Relaxed structures: AgAl3

Films of AgAl3 were cut with (001) or (010) faces. Each has the bulk's composition, and bare surfaces. Indices refer to the conventional cell of the ordered crystal (Pmmn). On the cubic axes of the simpler crystal in which Al and Ag aren't told apart, (001) is of the type {110} and (010) is of the type {100}. The in-plane lattice was held at the bulk's, and all atoms relaxed.

The (001) surface of AgAl3 (Pmmn), 11.1 Å film, relaxed in r2SCAN (VASP):
8
Lattice="2.8993 0 0 0 3.9879 0 0 0 22.609" pbc="T T F"
Ag 0 0 6.6
Al 1.45 1.994 7.73
Al 0 0 9.28
Al 1.45 1.994 10.573
Al 0 0 12.036
Al 1.45 1.994 13.329
Al 0 0 14.879
Ag 1.45 1.994 16.009

The (001) surface of AgAl3 (Pmmn), 11.1 Å film, relaxed in PBEsol (VASP):
8
Lattice="2.9049 0 0 0 3.9981 0 0 0 22.609" pbc="T T F"
Ag 0 0 6.613
Al 1.452 1.999 7.673
Al 0 0 9.27
Al 1.452 1.999 10.555
Al 0 0 12.054
Al 1.452 1.999 13.339
Al 0 0 14.936
Ag 1.452 1.999 15.996

The (010) surface of AgAl3 (Pmmn), 8.0 Å film, relaxed in r2SCAN (VASP):
16
Lattice="11.1706 0 0 0 2.8993 0 0 0 19.013" pbc="T T F"
Al 7.723 0 6.417
Al 2.14 0 6.537
Al 4.888 0 6.46
Ag 10.484 0 6.596
Al 9.075 1.45 8.438
Al 3.567 1.45 8.532
Al 6.326 1.45 8.459
Ag 0.853 1.45 8.579
Ag 10.318 0 10.434
Al 7.604 0 10.481
Al 2.096 0 10.575
Al 4.845 0 10.554
Ag 0.686 1.45 12.416
Al 9.03 1.45 12.476
Al 3.447 1.45 12.596
Al 6.283 1.45 12.553

The (010) surface of AgAl3 (Pmmn), 8.0 Å film, relaxed in PBEsol (VASP):
16
Lattice="11.1415 0 0 0 2.9049 0 0 0 19.013" pbc="T T F"
Al 4.858 0 6.427
Al 7.727 0 6.391
Al 2.09 0 6.537
Ag 10.459 0 6.617
Al 9.086 1.452 8.448
Al 3.547 1.452 8.53
Al 6.321 1.452 8.456
Ag 0.84 1.452 8.582
Ag 10.302 0 10.431
Al 7.595 0 10.483
Al 2.056 0 10.565
Al 4.82 0 10.557
Ag 0.682 1.452 12.396
Al 9.052 1.452 12.476
Al 3.415 1.452 12.622
Al 6.283 1.452 12.586
